Relaxed structures: YScPt4Al2

One point defect at a time was put into YScPt4Al2: Al vacancy; Al-on-Y antisite; Pt vacancy (next to 3 Al, 4 Pt, 3 Sc and 1 Y). The perfect cell has 32 atoms. Its lattice was held, and the atoms relaxed.

YScPt4Al2 (P-6m2), relaxed in PBEsol:
{"group": "P-6m2", "cell": {"a": 4.266, "c": 8.873}, "sites": [["Al", "2i", "2/3", "1/3", 0.2585], ["Pt", "2g", 0, 0, 0.344], ["Pt", "2h", "1/3", "2/3", 0.1728], ["Sc", "1d", "1/3", "2/3", 0.5], ["Y", "1a", 0, 0, 0]]}

A neutral Al vacancy in YScPt4Al2 (P-6m2), 32-atom cell, relaxed in r2SCAN:
{"group": "P3m1", "cell": {"a": 8.548, "c": 9.006}, "sites": [["Al", "1a", 0, 0, 0.7398], ["Al", "3d", 0.0007, 0.5004, 0.7417], ["Al", "3d", 0.0013, 0.5006, 0.2585], ["Pt", "1b", "1/3", "2/3", 0.1636], ["Pt", "1b", "1/3", "2/3", 0.8249], ["Pt", "1c", "2/3", "1/3", 0.3505], ["Pt", "1c", "2/3", "1/3", 0.6592], ["Pt", "3d", 0.1665, 0.3331, 0.6543], ["Pt", "3d", 0.168, 0.336, 0.3427], ["Pt", "3d", 0.3334, 0.1667, 0.8259], ["Pt", "3d", 0.3339, 0.1669, 0.1783], ["Sc", "1b", "1/3", "2/3", 0.4935], ["Sc", "3d", 0.3294, 0.1647, 0.4987], ["Y", "1c", "2/3", "1/3", 0.0059], ["Y", "3d", 0.1638, 0.3276, 0.0013]]}

A neutral Al vacancy in YScPt4Al2 (P-6m2), 32-atom cell, relaxed in PBEsol:
{"group": "P3m1", "cell": {"a": 8.532, "c": 8.873}, "sites": [["Al", "1a", 0, 0, 0.7403], ["Al", "3d", 0.0005, 0.5003, 0.7416], ["Al", "3d", 0.001, 0.5005, 0.2588], ["Pt", "1b", "1/3", "2/3", 0.1637], ["Pt", "1b", "1/3", "2/3", 0.826], ["Pt", "1c", "2/3", "1/3", 0.349], ["Pt", "1c", "2/3", "1/3", 0.6597], ["Pt", "3d", 0.1666, 0.3332, 0.655], ["Pt", "3d", 0.1669, 0.3337, 0.3418], ["Pt", "3d", 0.3324, 0.1662, 0.1764], ["Pt", "3d", 0.3335, 0.1667, 0.8276], ["Sc", "1b", "1/3", "2/3", 0.4934], ["Sc", "3d", 0.3292, 0.1646, 0.4988], ["Y", "1c", "2/3", "1/3", 0.0061], ["Y", "3d", 0.1641, 0.3282, 0.0012]]}

A neutral Al-on-Y antisite in YScPt4Al2 (P-6m2), 32-atom cell, relaxed in r2SCAN:
{"group": "P-6m2", "cell": {"a": 8.548, "c": 9.006}, "sites": [["Al", "1e", "2/3", "1/3", 0], ["Al", "2g", 0, 0, 0.2576], ["Al", "6n", 0.001, 0.5005, 0.2604], ["Pt", "2h", "1/3", "2/3", 0.1751], ["Pt", "2i", "2/3", "1/3", 0.3465], ["Pt", "6n", 0.1648, 0.3295, 0.3408], ["Pt", "6n", 0.3513, 0.1757, 0.1615], ["Sc", "1d", "1/3", "2/3", 0.5], ["Sc", "3k", 0.3327, 0.1664, 0.5], ["Y", "3j", 0.1665, 0.3331, 0]]}

A neutral Al-on-Y antisite in YScPt4Al2 (P-6m2), 32-atom cell, relaxed in PBEsol:
{"group": "P-6m2", "cell": {"a": 8.532, "c": 8.873}, "sites": [["Al", "1a", 0, 0, 0], ["Al", "2h", "1/3", "2/3", 0.2569], ["Al", "6n", 0.3347, 0.1674, 0.2608], ["Pt", "2g", 0, 0, 0.345], ["Pt", "2i", "2/3", "1/3", 0.1726], ["Pt", "6n", 0.0033, 0.5016, 0.3408], ["Pt", "6n", 0.1585, 0.317, 0.1621], ["Sc", "1f", "2/3", "1/3", 0.5], ["Sc", "3k", 0.1667, 0.3334, 0.5], ["Y", "3j", 0.0012, 0.5006, 0]]}

A neutral Pt vacancy (next to 3 Al, 4 Pt, 3 Sc and 1 Y) in YScPt4Al2 (P-6m2), 32-atom cell, relaxed in r2SCAN:
{"group": "P3m1", "cell": {"a": 8.548, "c": 9.006}, "sites": [["Al", "1c", "2/3", "1/3", 0.2733], ["Al", "1c", "2/3", "1/3", 0.7372], ["Al", "3d", 0.1645, 0.3291, 0.2487], ["Al", "3d", 0.1659, 0.3319, 0.7404], ["Pt", "1a", 0, 0, 0.1665], ["Pt", "1a", 0, 0, 0.8285], ["Pt", "1b", "1/3", "2/3", 0.6522], ["Pt", "3d", 0.0056, 0.5028, 0.1849], ["Pt", "3d", 0.3311, 0.1656, 0.3446], ["Pt", "3d", 0.3329, 0.1664, 0.6552], ["Pt", "3d", 0.5, 0, 0.8233], ["Sc", "1a", 0, 0, 0.4988], ["Sc", "3d", 0.0034, 0.5017, 0.5024], ["Y", "1b", "1/3", "2/3", 0.0032], ["Y", "3d", 0.3385, 0.1692, 0.9993]]}

A neutral Pt vacancy (next to 3 Al, 4 Pt, 3 Sc and 1 Y) in YScPt4Al2 (P-6m2), 32-atom cell, relaxed in PBEsol:
{"group": "P3m1", "cell": {"a": 8.532, "c": 8.873}, "sites": [["Al", "1b", "1/3", "2/3", 0.2734], ["Al", "1b", "1/3", "2/3", 0.7371], ["Al", "3d", 0.3346, 0.1673, 0.7404], ["Al", "3d", 0.3351, 0.1676, 0.2497], ["Pt", "1a", 0, 0, 0.6527], ["Pt", "1c", "2/3", "1/3", 0.167], ["Pt", "1c", "2/3", "1/3", 0.8298], ["Pt", "3d", 0.1648, 0.3296, 0.1812], ["Pt", "3d", 0.1665, 0.3331, 0.8251], ["Pt", "3d", 0.5001, 0.0002, 0.6561], ["Pt", "3d", 0.501, 0.0021, 0.344], ["Sc", "1c", "2/3", "1/3", 0.4988], ["Sc", "3d", 0.1652, 0.3304, 0.5019], ["Y", "1a", 0, 0, 0.0032], ["Y", "3d", 0.0043, 0.5021, 0.9995]]}
